Crystal record: RuPt2CuAl2 (P-4m2)

The starting structure is that of PtAl2 (Fm-3m), with 1/4 of the Al replaced by Cu and 1/4 of the Al replaced by Ru in one ordered arrangement.

r2SCAN: meta-GGA DFT (our DFT code), gave the structure
PBEsol: plane-wave DFT (our DFT code), relaxed for itself

Computing times, on virtual CPUs of a shared AMD EPYC server
Method | k-points | One run
r2SCAN (our DFT code) | 9×9×6 | 65 s on 1 CPU
PBEsol (our DFT code) | 9×9×6 | 30 s on 1 CPU
rSCAN (Quantum ESPRESSO) | 9×9×6 | not given
MS-PBEl (VASP) | 9×9×6 | not given
HSE06 (our DFT code) | 7×7×5 | 1.9 min on 2 CPUs
HISS (our DFT code) | 7×7×5 | 2 min on 2 CPUs
PBEsol+DMFT (w2dynamics) | 12×12×8 | not given
One run is the wall time to compute the 6-atom cell from scratch, at fixed geometry with those k-points, plus any analysis of its bands, orbitals and charges, which differs between methods. DMFT's k-points and times are for primitive cells, which can have fewer atoms, and one run covers its bands and all the iterations of its loop.

The plasma energy is the unscreened one, from the bands' slopes on the Fermi surface, which was sampled on a fine grid of its own, and not on the k-mesh. It is not the plasmon's energy, which is shifted by transitions between bands. Among metals that have been measured, Drude fits to optical data mostly come within 10% of such values for simple and noble metals. They are up to about 40% lower for transition metals and their compounds, and lower still for strongly correlated ones. The mean over directions is a root mean square, and can be far from the value in any one direction: here the values in the basal plane and along c differ by a factor of up to 1.6. Spin-orbit coupling can matter with Pt: in tests on metals with 5d elements, it lowered the plasma energy by 5% typically and 17% at most. The resistivity is only the part that phonons cause in a perfect, ordered crystal, by the Boltzmann equation with harmonic phonons and no thermal expansion. In tests, half of 74 compounds measured 1.1 to 2 times r2SCAN's value, or 1.2 to 2.1 times PBEsol's, in part from their defects. A quarter measured more, carbides often several times as much, and a few about a third less than was computed. Spin-orbit coupling is left out, and can matter with Pt: in tests with Ta, W, Re, Ir and Pt, leaving it out put the resistivity 4 to 36% low. The mean over directions is the inverse of the mean conductivity, and is near a polycrystal's value.

The crystal is tetragonal (P-4m2). Its primitive cell in extended XYZ format, in Å:
6
Lattice="4.0707 0 0 0 4.0707 0 0 0 6.0101" pbc="T T T"
Al 2.035 2.035 3.005
Al 0 0 3.005
Cu 0 0 0
Ru 2.035 2.035 0
Pt 2.035 0 4.463
Pt 0 2.035 1.547

Method | Formation energy (eV/atom) | Volume per atom (Å³) | Resistivity from phonons at 300 K (mean over directions), in μΩ cm | Drude plasma energy (mean over directions), in eV
r2SCAN | −0.297 | 16.60 | 36.0 | 2.93
PBEsol | −0.193 | 16.45 | 44.3 | 2.80

It has no band gap in r2SCAN. It has none in HSE06 or HISS either. Dynamical mean-field theory (PBEsol+DMFT in w2dynamics; U = 4.7 eV and J = 0.62 eV on Ru d) describes the paramagnet at 600 K. Such results depend on U and J. The paramagnet is a Fermi liquid. It has a mass enhancement of 1.3 and no large unscreened d moment.

At 0 K, r2SCAN finds no imaginary vibration in a supercell of 108 atoms.